Relaxed structures: Pb6CdSnS8

One point defect at a time was put into Pb6CdSnS8: S vacancy (next to 2 Cd and 4 Pb); S vacancy (next to 1 Cd and 5 Pb); Sn-on-S antisite (next to 1 Cd and 5 Pb). The perfect cell has 32 atoms. Its lattice was held, and the atoms relaxed.

Pb6CdSnS8 (P2/m), relaxed in LDA (CP2K):
{"group": "P2/m", "cell": {"a": 7.046, "b": 4.065, "c": 13.431, "beta": 100.07}, "sites": [["Cd", "1e", 0.5, 0.5, 0], ["Pb", "1a", 0, 0, 0], ["Pb", "1f", 0, 0.5, 0.5], ["Pb", "2m", 0.2534, 0, 0.7527], ["Pb", "2n", 0.2518, 0.5, 0.2457], ["S", "2m", 0.1318, 0, 0.3736], ["S", "2m", 0.3863, 0, 0.114], ["S", "2n", 0.1406, 0.5, 0.8795], ["S", "2n", 0.381, 0.5, 0.6228], ["Sn", "1g", 0.5, 0, 0.5]]}

A neutral S vacancy (next to 2 Cd and 4 Pb) in Pb6CdSnS8 (P2/m), 32-atom cell, relaxed in r2SCAN (our DFT code):
31
Lattice="0 8.3332 0 7.2392 -4.1666 -0.011 -4.8056 0 -13.5686" pbc="T T T"
Cd -1.323 -1.868 -13.452
Cd -1.323 1.868 -13.452
S -2.083 4.167 -12.342
S 1.104 -2.028 -11.937
S -2.332 0 -11.873
S 1.104 2.028 -11.937
Pb -0.004 4.167 -10.34
Pb 3.599 -2.084 -10.22
Pb -0.01 0 -10.241
Pb 3.599 2.084 -10.22
S 2.519 4.167 -8.569
S 2.612 0 -8.473
S -1.264 2.151 -8.425
S -1.264 6.182 -8.425
Sn -2.375 4.167 -6.901
Sn -2.396 0 -6.784
Pb 1.212 2.134 -6.739
Pb 1.212 6.199 -6.739
S 3.676 -2.179 -5.09
S 3.676 2.179 -5.09
S 0.203 4.167 -5.053
S -0.032 0 -5.044
Pb 2.545 0 -3.365
Pb 2.515 4.167 -3.421
Pb 6.041 -2.291 -3.291
Pb 6.041 2.291 -3.291
S 1.286 1.994 -1.612
S 1.286 6.34 -1.612
S 4.644 0 -1.421
Pb 6.973 4.167 -0.338
Pb 0.026 4.167 -0.05

A neutral S vacancy (next to 2 Cd and 4 Pb) in Pb6CdSnS8 (P2/m), 32-atom cell, relaxed in PBEsol (our DFT code):
31
Lattice="0 8.2209 0 7.1471 -4.1105 -0.0075 -4.7506 0 -13.4034" pbc="T T T"
Cd -1.256 -1.907 -13.325
Cd -1.256 1.907 -13.325
S -2.135 4.11 -12.054
S 1.068 -2.06 -11.853
S -2.414 0 -11.861
S 1.068 2.06 -11.853
Pb -0.038 0 -10.095
Pb -3.576 2.075 -10.107
Pb -0.004 4.11 -10.132
Pb -3.576 6.146 -10.107
S -1.243 2.055 -8.353
S 2.482 4.11 -8.447
S -1.243 6.166 -8.353
S 2.452 0 -8.35
Sn -2.357 0 -6.72
Pb 1.198 2.088 -6.667
Sn -2.356 4.11 -6.691
Pb 1.198 6.133 -6.667
S 3.656 -2.066 -5.063
S 3.656 2.066 -5.063
S -0.036 0 -5.015
S 0.05 4.11 -4.874
Pb 5.945 -2.14 -3.267
Pb 2.446 0 -3.325
Pb 5.945 2.14 -3.267
Pb 2.558 4.11 -3.279
S 1.334 2.045 -1.614
S 1.334 6.176 -1.614
S 4.637 0 -1.481
Pb 6.981 4.11 -0.203
Pb 0.03 4.11 -0.023

A neutral S vacancy (next to 2 Cd and 4 Pb) in Pb6CdSnS8 (P2/m), 32-atom cell, relaxed in LDA (CP2K):
31
Lattice="0 8.1293 0 7.046 -4.0647 0.0001 -4.6976 0 -13.2242" pbc="T T T"
Cd -1.215 -1.942 -13.197
Cd -1.215 1.942 -13.197
S -2.162 4.065 -11.832
S 1.07 -2.029 -11.653
S -2.393 0 -11.725
S 1.07 2.029 -11.653
Pb -0.045 0 -9.963
Pb -3.529 2.047 -9.989
Pb -0.001 4.065 -9.976
Pb -3.529 6.083 -9.989
S 2.422 4.065 -8.316
S 2.388 0 -8.244
S -1.22 2.043 -8.226
S -1.22 6.087 -8.226
Sn -2.333 0 -6.632
Pb 1.172 2.062 -6.578
Sn -2.327 4.065 -6.603
Pb 1.172 6.067 -6.578
S 3.583 -2.053 -4.972
S -0.041 0 -4.95
S 3.583 2.053 -4.972
S 0.027 4.065 -4.798
Pb 2.391 0 -3.299
Pb 5.848 -2.115 -3.202
Pb 5.848 2.115 -3.202
Pb 2.528 4.065 -3.216
S 1.282 2.017 -1.601
S 1.282 6.112 -1.601
S 4.59 0 -1.502
Pb 6.894 4.065 -0.173
Pb 0.03 4.065 -0.032

A neutral S vacancy (next to 1 Cd and 5 Pb) in Pb6CdSnS8 (P2/m), 32-atom cell, relaxed in r2SCAN (our DFT code):
31
Lattice="0 8.3332 0 7.2392 -4.1666 -0.011 -4.8056 0 -13.5686" pbc="T T T"
Pb 2.425 0.23 -13.394
Pb 2.425 3.937 -13.394
S -2.293 0.04 -12.063
S -2.293 4.127 -12.063
S 1.077 -2.083 -11.942
Pb 0.099 -0.023 -10.264
Pb 0.099 4.19 -10.264
Pb -3.603 6.25 -10.346
Pb -3.515 2.083 -10.211
S -1.021 6.25 -8.665
S 2.449 0.003 -8.565
S 2.449 4.164 -8.565
S -1.265 2.083 -8.375
Pb 1.204 -2.083 -6.863
Sn -2.339 0.088 -6.751
Pb 1.308 2.083 -6.785
Sn -2.339 4.078 -6.751
S 3.797 -2.083 -5.255
S -0.101 0.029 -5.093
S -0.101 4.138 -5.093
S 3.626 2.083 -4.985
Pb 6.005 -2.083 -3.31
Pb 2.418 0.041 -3.292
Pb 5.991 2.083 -3.346
Pb 2.418 4.126 -3.292
S 1.239 2.083 -1.724
S 4.662 0.063 -1.508
S 4.662 4.104 -1.508
S 1.3 6.25 -1.505
Cd 3.371 2.083 -0.139
Cd 3.682 -2.083 -0.013

A neutral S vacancy (next to 1 Cd and 5 Pb) in Pb6CdSnS8 (P2/m), 32-atom cell, relaxed in PBEsol (our DFT code):
31
Lattice="0 8.2209 0 7.1471 -4.1105 -0.0075 -4.7506 0 -13.4034" pbc="T T T"
Cd -1.156 -2.055 -13.396
Pb 2.367 0.108 -13.293
Pb 2.367 4.002 -13.293
S -2.226 0.018 -11.91
S -2.226 4.093 -11.91
S 1.102 -2.055 -11.795
Pb 0.074 0.067 -10.152
Pb 0.074 4.043 -10.152
Pb -3.539 6.166 -10.151
Pb -3.515 2.055 -10.107
S -1.149 6.166 -8.537
S 2.46 0.004 -8.414
S 2.46 4.106 -8.414
S -1.226 2.055 -8.341
Pb 1.189 -2.055 -6.735
Sn -2.353 0.009 -6.716
Pb 1.22 2.055 -6.691
Sn -2.353 4.101 -6.716
S 3.635 -2.055 -5.114
S -0.061 0.009 -5.001
S 3.631 2.055 -5.047
S -0.061 4.102 -5.001
Pb 5.914 -2.055 -3.27
Pb 2.385 0.014 -3.29
Pb 5.941 2.055 -3.288
Pb 2.385 4.096 -3.29
S 1.306 6.166 -1.58
S 4.639 0.032 -1.473
S 1.159 2.055 -1.539
S 4.639 4.078 -1.473
Cd 3.431 2.055 -0.084

A neutral S vacancy (next to 1 Cd and 5 Pb) in Pb6CdSnS8 (P2/m), 32-atom cell, relaxed in LDA (CP2K):
31
Lattice="0 8.1293 0 7.046 -4.0647 0.0001 -4.6976 0 -13.2242" pbc="T T T"
Cd -1.158 -2.032 -13.214
Pb 2.315 0.1 -13.115
Pb 2.315 3.965 -13.115
S -2.231 0.005 -11.728
S -2.231 4.06 -11.728
S 1.092 -2.032 -11.626
Pb 0.056 0.073 -10.019
Pb -3.494 2.032 -9.961
Pb 0.056 3.991 -10.019
Pb -3.505 6.097 -10.009
S -1.155 6.097 -8.455
S 2.398 0 -8.29
S 2.398 4.065 -8.29
S -1.214 2.032 -8.239
Pb 1.172 -2.032 -6.634
Sn -2.33 0.008 -6.623
Pb 1.192 2.032 -6.599
Sn -2.33 4.056 -6.623
S 3.56 -2.032 -5.034
S 3.564 2.032 -4.979
S -0.06 0.005 -4.939
S -0.06 4.06 -4.939
Pb 5.866 2.032 -3.25
Pb 5.854 -2.032 -3.208
Pb 2.349 0.017 -3.24
Pb 2.349 4.048 -3.24
S 1.266 6.097 -1.583
S 4.587 0.013 -1.48
S 1.138 2.032 -1.491
S 4.587 4.051 -1.48
Cd 3.477 2.032 -0.015

A neutral Sn-on-S antisite (next to 1 Cd and 5 Pb) in Pb6CdSnS8 (P2/m), 32-atom cell, relaxed in r2SCAN (our DFT code):
32
Lattice="0 8.3332 0 7.2392 -4.1666 -0.011 -4.8056 0 -13.5686" pbc="T T T"
Cd -1.157 -2.083 -13.562
Pb -4.721 0.026 -13.525
Pb -4.721 4.14 -13.525
S 1.108 -2.083 -11.958
S -2.381 -0.117 -11.989
Sn 0.938 2.083 -12.038
S -2.381 4.284 -11.989
Pb -3.637 6.25 -10.323
Pb -3.527 2.083 -10.163
Pb 0.027 -0.078 -10.143
Pb 0.027 4.245 -10.143
S 2.406 -0.057 -8.493
S 2.406 4.223 -8.493
S -1.269 2.083 -8.392
S -1.233 6.25 -8.336
Pb 1.241 -2.083 -6.782
Pb 1.277 2.083 -6.797
Sn -2.321 -0.012 -6.747
Sn -2.321 4.179 -6.747
S 3.764 -2.083 -5.124
S -0.13 -0.012 -5.125
S 3.708 2.083 -5.148
S -0.13 4.179 -5.125
Pb 2.482 -0.028 -3.359
Pb 2.482 4.195 -3.359
Pb 5.978 -2.083 -3.337
Pb 6.04 2.083 -3.333
S 4.696 -0.106 -1.659
S 1.441 2.083 -1.652
S 4.696 4.273 -1.659
S 1.328 6.25 -1.661
Cd 3.539 2.083 -0.133

A neutral Sn-on-S antisite (next to 1 Cd and 5 Pb) in Pb6CdSnS8 (P2/m), 32-atom cell, relaxed in PBEsol (our DFT code):
32
Lattice="0 8.2209 0 7.1471 -4.1105 -0.0075 -4.7506 0 -13.4034" pbc="T T T"
Cd -1.14 -2.055 -13.393
Pb -4.687 0.023 -13.385
Pb -4.687 4.087 -13.385
Sn 0.894 2.055 -11.887
S 1.13 -2.055 -11.803
S -2.303 -0.103 -11.828
S -2.303 4.214 -11.828
Pb -3.61 6.166 -10.196
Pb -3.51 2.055 -10.106
Pb -0.016 -0.079 -10
Pb -0.016 4.189 -10
S 2.451 -0.039 -8.352
S 2.451 4.149 -8.352
S -1.248 2.055 -8.305
S -1.261 6.166 -8.231
Sn -2.36 -0.007 -6.693
Pb 1.218 2.055 -6.712
Sn -2.36 4.117 -6.693
Pb 1.197 6.166 -6.69
S 3.68 -2.055 -5.076
S 3.666 2.055 -5.09
S -0.067 -0.011 -5.02
S -0.067 4.122 -5.02
Pb 5.903 -2.055 -3.302
Pb 2.426 -0.025 -3.344
Pb 5.962 2.055 -3.281
Pb 2.426 4.136 -3.344
S 1.369 2.055 -1.665
S 4.679 -0.088 -1.593
S 4.679 4.198 -1.593
S 1.338 6.166 -1.628
Cd 3.464 2.055 -0.171

A neutral Sn-on-S antisite (next to 1 Cd and 5 Pb) in Pb6CdSnS8 (P2/m), 32-atom cell, relaxed in LDA (CP2K):
32
Lattice="0 8.1293 0 7.046 -4.0647 0.0001 -4.6976 0 -13.2242" pbc="T T T"
Cd -1.139 -2.032 -13.215
Pb -4.648 0.013 -13.203
Pb -4.648 4.051 -13.203
S -2.295 -0.101 -11.653
Sn 0.914 2.032 -11.708
S -2.295 4.166 -11.653
S 1.107 -2.032 -11.629
Pb -3.563 6.097 -10.051
Pb -3.484 2.032 -9.96
Pb -0.017 -0.055 -9.88
Pb -0.017 4.12 -9.88
S 2.398 -0.038 -8.235
S -1.24 2.032 -8.197
S 2.398 4.102 -8.235
S -1.238 6.097 -8.133
Sn -2.334 -0.007 -6.609
Pb 1.19 2.032 -6.613
Sn -2.334 4.071 -6.609
Pb 1.168 6.097 -6.602
S 3.618 -2.032 -5
S 3.594 2.032 -5.011
S -0.059 -0.011 -4.95
S -0.059 4.075 -4.95
Pb 5.816 -2.032 -3.256
Pb 2.381 -0.018 -3.294
Pb 2.381 4.083 -3.294
Pb 5.876 2.032 -3.237
S 1.343 2.032 -1.651
S 4.627 -0.084 -1.582
S 4.627 4.149 -1.582
S 1.304 6.097 -1.615
Cd 3.417 2.032 -0.122
